Relaxed structures: Y2LuAlS6

In Y2LuAlS6, every Y atom was replaced by Ga, In or La. Each began in the structure of Y2LuAlS6, and the atoms and the lattice relaxed within its symmetry.

Y2LuAlS6 (R3), relaxed in r2SCAN+SOC (our DFT code):
{"group": "R3", "cell": {"a": 6.661, "c": 17.62}, "sites": [["Al", "3a", 0, 0, 0.7041], ["Lu", "3a", 0, 0, 0.2066], ["S", "9b", 0.0006, 0.3771, 0.4411], ["S", "9b", 0.0577, 0.6928, 0.281], ["Y", "3a", 0, 0, 0.0028], ["Y", "3a", 0, 0, 0.5015]]}

Ga2LuAlS6 (R3), relaxed in LDA (VASP):
{"group": "R3", "cell": {"a": 6.21, "c": 16.807}, "sites": [["Al", "3a", 0, 0, 0.7046], ["Ga", "3a", 0, 0, 0.0067], ["Ga", "3a", 0, 0, 0.4991], ["Lu", "3a", 0, 0, 0.2117], ["S", "9b", 0.0181, 0.3479, 0.7735], ["S", "9b", 0.0234, 0.7198, 0.6129]]}

Ga2LuAlS6 (R3), relaxed in r2SCAN+SOC (our DFT code):
{"group": "R3", "cell": {"a": 6.282, "c": 17.128}, "sites": [["Al", "3a", 0, 0, 0.2967], ["Ga", "3a", 0, 0, 0.506], ["Ga", "3a", 0, 0, 0.9954], ["Lu", "3a", 0, 0, 0.7884], ["S", "9b", 0.0054, 0.3214, 0.892], ["S", "9b", 0.0507, 0.689, 0.0521]]}

Ga2LuAlS6 (R3), relaxed in HSE06 (VASP):
{"group": "R3", "cell": {"a": 6.284, "c": 17.11}, "sites": [["Al", "3a", 0, 0, 0.7036], ["Ga", "3a", 0, 0, 0.004], ["Ga", "3a", 0, 0, 0.4917], ["Lu", "3a", 0, 0, 0.2132], ["S", "9b", 0.0177, 0.3458, 0.7747], ["S", "9b", 0.0255, 0.7214, 0.615]]}

In2LuAlS6 (R3), relaxed in LDA (VASP):
{"group": "R3", "cell": {"a": 6.402, "c": 17.314}, "sites": [["Al", "3a", 0, 0, 0.7023], ["In", "3a", 0, 0, 0.0056], ["In", "3a", 0, 0, 0.4992], ["Lu", "3a", 0, 0, 0.2067], ["S", "9b", 0.0314, 0.3344, 0.775], ["S", "9b", 0.0454, 0.673, 0.2808]]}

In2LuAlS6 (R3), relaxed in r2SCAN+SOC (our DFT code):
{"group": "R3", "cell": {"a": 6.481, "c": 17.548}, "sites": [["Al", "3a", 0, 0, 0.7022], ["In", "3a", 0, 0, 0.0059], ["In", "3a", 0, 0, 0.4996], ["Lu", "3a", 0, 0, 0.2071], ["S", "9b", 0.0301, 0.3349, 0.7747], ["S", "9b", 0.0442, 0.6713, 0.2809]]}

In2LuAlS6 (R3), relaxed in HSE06 (VASP):
{"group": "R3", "cell": {"a": 6.48, "c": 17.521}, "sites": [["Al", "3a", 0, 0, 0.2977], ["In", "3a", 0, 0, 0.5012], ["In", "3a", 0, 0, 0.9943], ["Lu", "3a", 0, 0, 0.792], ["S", "9b", 0.0013, 0.7114, 0.3856], ["S", "9b", 0.0019, 0.3629, 0.5589]]}

In2LuAlS6 (R3), relaxed in optB88-vdW (CP2K):
{"group": "R3", "cell": {"a": 6.534, "c": 17.567}, "sites": [["Al", "3a", 0, 0, 0.7029], ["In", "3a", 0, 0, 0.0034], ["In", "3a", 0, 0, 0.4974], ["Lu", "3a", 0, 0, 0.2067], ["S", "9b", 0.0337, 0.3339, 0.7755], ["S", "9b", 0.0475, 0.6766, 0.2814]]}

La2LuAlS6 (R3), relaxed in PBEsol (our DFT code):
{"group": "R3", "cell": {"a": 6.862, "c": 16.473}, "sites": [["Al", "3a", 0, 0, 0.2924], ["La", "3a", 0, 0, 0.0204], ["La", "3a", 0, 0, 0.5174], ["Lu", "3a", 0, 0, 0.7912], ["S", "9b", 0.0272, 0.6092, 0.0468], ["S", "9b", 0.0758, 0.3382, 0.8856]]}

La2LuAlS6 (R3), relaxed in r2SCAN+SOC (our DFT code):
{"group": "R3", "cell": {"a": 6.908, "c": 16.805}, "sites": [["Al", "3a", 0, 0, 0.2929], ["La", "3a", 0, 0, 0.0188], ["La", "3a", 0, 0, 0.5165], ["Lu", "3a", 0, 0, 0.7917], ["S", "9b", 0.0265, 0.6082, 0.0469], ["S", "9b", 0.0766, 0.3391, 0.886]]}

La2LuAlS6 (R3), relaxed in HSE06 (VASP):
{"group": "R3", "cell": {"a": 6.891, "c": 16.99}, "sites": [["Al", "3a", 0, 0, 0.7066], ["La", "3a", 0, 0, 0.4863], ["La", "3a", 0, 0, 0.9851], ["Lu", "3a", 0, 0, 0.2084], ["S", "9b", 0.0051, 0.4074, 0.4459], ["S", "9b", 0.0838, 0.7214, 0.2858]]}

La2LuAlS6 (R3), relaxed in optB88-vdW (CP2K):
{"group": "R3", "cell": {"a": 6.953, "c": 16.434}, "sites": [["Al", "3a", 0, 0, 0.2914], ["La", "3a", 0, 0, 0.0261], ["La", "3a", 0, 0, 0.5225], ["Lu", "3a", 0, 0, 0.7898], ["S", "9b", 0.0272, 0.6085, 0.046], ["S", "9b", 0.0777, 0.3407, 0.8836]]}

In2LuAlS6 (R3), held on the lattice of Y2LuAlS6, relaxed in r2SCAN (our DFT code):
{"group": "R3", "cell": {"a": 6.663, "c": 17.625}, "sites": [["Al", "3a", 0, 0, 0.7021], ["In", "3a", 0, 0, 0.0052], ["In", "3a", 0, 0, 0.4992], ["Lu", "3a", 0, 0, 0.208], ["S", "9b", 0.0309, 0.3384, 0.7749], ["S", "9b", 0.0449, 0.669, 0.2808]]}

In2LuAlS6 (R3), held on the lattice of Y2LuAlS6, relaxed in PBEsol (our DFT code):
{"group": "R3", "cell": {"a": 6.617, "c": 17.391}, "sites": [["Al", "3a", 0, 0, 0.7026], ["In", "3a", 0, 0, 0.0047], ["In", "3a", 0, 0, 0.4988], ["Lu", "3a", 0, 0, 0.208], ["S", "9b", 0.0324, 0.3384, 0.7751], ["S", "9b", 0.0461, 0.6702, 0.2806]]}

In2LuAlS6 (R3), held on the lattice of Y2LuAlS6, relaxed in LDA (VASP):
{"group": "R3", "cell": {"a": 6.571, "c": 17.257}, "sites": [["Al", "3a", 0, 0, 0.7029], ["In", "3a", 0, 0, 0.0045], ["In", "3a", 0, 0, 0.4987], ["Lu", "3a", 0, 0, 0.2079], ["S", "9b", 0.0322, 0.338, 0.7752], ["S", "9b", 0.046, 0.6707, 0.2806]]}

In2LuAlS6 (R3), held on the lattice of Y2LuAlS6, relaxed in r2SCAN+SOC (our DFT code):
{"group": "R3", "cell": {"a": 6.661, "c": 17.619}, "sites": [["Al", "3a", 0, 0, 0.7021], ["In", "3a", 0, 0, 0.0051], ["In", "3a", 0, 0, 0.4992], ["Lu", "3a", 0, 0, 0.2079], ["S", "9b", 0.031, 0.3385, 0.7749], ["S", "9b", 0.0449, 0.6693, 0.2808]]}

In2LuAlS6 (R3), held on the lattice of Y2LuAlS6, relaxed in HSE06 (VASP):
{"group": "R3", "cell": {"a": 6.661, "c": 17.61}, "sites": [["Al", "3a", 0, 0, 0.2982], ["In", "3a", 0, 0, 0.5017], ["In", "3a", 0, 0, 0.9949], ["Lu", "3a", 0, 0, 0.7913], ["S", "9b", 0.0055, 0.3634, 0.5587], ["S", "9b", 0.046, 0.6676, 0.0522]]}

In2LuAlS6 (R3), held on the lattice of Y2LuAlS6, relaxed in optB88-vdW (CP2K):
{"group": "R3", "cell": {"a": 6.672, "c": 17.497}, "sites": [["Al", "3a", 0, 0, 0.2965], ["In", "3a", 0, 0, 0.503], ["In", "3a", 0, 0, 0.9979], ["Lu", "3a", 0, 0, 0.7928], ["S", "9b", 0.0029, 0.3673, 0.5575], ["S", "9b", 0.0086, 0.7146, 0.3853]]}
